Relaxed structures: Cu2AuIn2

Biaxial strain was applied to Cu2AuIn2 in the (10-10) plane. Positive strain is tensile. Indices refer to the conventional cell of the ordered crystal (P3m1). The atoms and the rest of the lattice relaxed, so that the only stress is the imposed one.

Cu2AuIn2 (P3m1), -2% biaxial strain in the (10-10) plane, relaxed in PBEsol:
{"group": "Cm", "cell": {"a": 7.757, "b": 4.287, "c": 5.175, "beta": 90.43}, "sites": [["Au", "2a", 0.3366, 0, 0.6398], ["Cu", "2a", 0.174, 0.5, 0.8935], ["Cu", "2a", 0.3281, 0, 0.1415], ["In", "2a", 0.001, 0, 0.9357], ["In", "2a", 0.1603, 0.5, 0.3895]]}

Cu2AuIn2 (P3m1), -1% biaxial strain in the (10-10) plane, relaxed in PBEsol:
{"group": "Cm", "cell": {"a": 7.669, "b": 4.33, "c": 5.228, "beta": 90.25}, "sites": [["Au", "2a", 0.3347, 0, 0.6398], ["Cu", "2a", 0.1706, 0.5, 0.8943], ["Cu", "2a", 0.3309, 0, 0.1417], ["In", "2a", 0.0007, 0, 0.9344], ["In", "2a", 0.1632, 0.5, 0.3899]]}

Cu2AuIn2 (P3m1), +1% biaxial strain in the (10-10) plane, relaxed in PBEsol:
{"group": "Cm", "cell": {"a": 7.493, "b": 4.418, "c": 5.333, "beta": 90.23}, "sites": [["Au", "2a", 0.168, 0.5, 0.6394], ["Cu", "2a", 0.1647, 0.5, 0.1416], ["Cu", "2a", 0.3366, 0, 0.8954], ["In", "2a", 0.0004, 0, 0.9333], ["In", "2a", 0.3302, 0, 0.3903]]}

Cu2AuIn2 (P3m1), +2% biaxial strain in the (10-10) plane, relaxed in PBEsol:
{"group": "Cm", "cell": {"a": 7.426, "b": 4.462, "c": 5.386, "beta": 90.21}, "sites": [["Au", "2a", 0.1688, 0.5, 0.639], ["Cu", "2a", 0.1634, 0.5, 0.1412], ["Cu", "2a", 0.3394, 0, 0.8961], ["In", "2a", 0.0006, 0, 0.933], ["In", "2a", 0.3279, 0, 0.3906]]}

Cu2AuIn2 (P3m1), +2% biaxial strain in the (10-10) plane, other dimensions held, relaxed in PBEsol:
{"group": "Cm", "cell": {"a": 7.576, "b": 4.462, "c": 5.386, "beta": 90.0}, "sites": [["Au", "2a", 0.1677, 0.5, 0.6391], ["Cu", "2a", 0.1648, 0.5, 0.1405], ["Cu", "2a", 0.3365, 0, 0.8992], ["In", "2a", 0.0004, 0, 0.9286], ["In", "2a", 0.3307, 0, 0.3926]]}
